Crystal record: Cs2NaLiSe2 (P-4m2)

The starting structure is a calculated one from the Open Quantum Materials Database.

PBEsol: plane-wave DFT (VASP), gave the structure
G0W0@r2SCAN: many-body GW (VASP), at the PBEsol geometry

Computing times, on virtual CPUs of a shared Intel Xeon server
Method | k-points | One run
PBEsol (VASP) | 6×6×4 | not given
r2SCAN (VASP) | 6×6×4 | not given
TASK (GPAW) | 6×6×4 | 1.7 min on 2 CPUs
M11 (VASP) | 3×3×2 | not given
HSE06 (VASP) | 3×3×2 | not given
G0W0@r2SCAN (VASP) | 4×4×2 | not given
evGW@r2SCAN (VASP) | 3×3×2 | not given
G0W0+BSE (VASP) | 6×6×4 | not given
One run is the wall time to compute the 6-atom cell from scratch, at fixed geometry with those k-points, plus any analysis of its bands, orbitals and charges, which differs between methods. The time of a method with +BSE in its name includes its semilocal bands and screening, but not the run whose gap it borrows.

The G0W0@r2SCAN gap is rough, as its basis and k-mesh aren't fully converged. For the thermal conductivity, force constants were fitted to randomly displaced supercells, with k-meshes of their own, for the phonons' Boltzmann equation with three-phonon, four-phonon and isotope scattering. The crystal is perfect, ordered and at its 0 K volume, and conduction and scattering by electrons are left out. With PBEsol, half of about 90 measured crystals came within a fifth and nine in ten within a factor of 1.7, not counting the softest and most anharmonic, for which no value is given. Heat that tunnels between modes is added, by Wigner's formula. Where vibrations are sensitive to thermal motion, as here, PBEsol has typically come out a sixth too low. A random alloy can conduct several times less than an ordered one, and tens of times less if its masses differ widely.

Property | PBEsol | G0W0@r2SCAN
Band gap (eV) | 2.30 | 4.14
Formation energy (eV/atom) | −1.139 | n/a
Volume per atom (Å³) | 30.60 | n/a
Mean lattice thermal conductivity at 300 K (W/(m K)) | 0.678 | n/a

In PBEsol the gap is indirect; the valence edge is mainly Se p; the conduction edge is mainly Se s and Cs s. In GPAW, PBEsol gives a mean lattice thermal conductivity at 300 K of 0.740 W/(m K). evGW@r2SCAN tends to overestimate gaps. The self-consistent evGW@r2SCAN in the program VASP gives a band gap of 4.59 eV. M11 typically makes a semiconductor's gap 4.2 eV too wide. The hybrid M11 in the program VASP disagrees on the band gap, giving 7.35 eV. Excitons were added by the Bethe-Salpeter equation (G0W0+BSE, in VASP), on r2SCAN bands moved rigidly to the gap of G0W0@r2SCAN. The equation's k-mesh and limited bands can put its refractive index 5% off, or 10% near the absorption edge. Too narrow a borrowed gap puts the excitons too low by as much, and an index too high. In G0W0+BSE, the mean refractive index at 589 nm is 2.14.

At 0 K, PBEsol finds no imaginary vibration at the zone centre.

The crystal is tetragonal (P-4m2). Its primitive cell in POSCAR format:
Cs2NaLiSe2
1.0
4.8132 0 0
0 4.8132 0
0 0 7.9243
Li Na Se Cs
1 1 2 2
Direct
0.5 0.5 0
0 0 0
0 0.5 0.8138
0.5 0 0.1862
0 0.5 0.3449
0.5 0 0.6551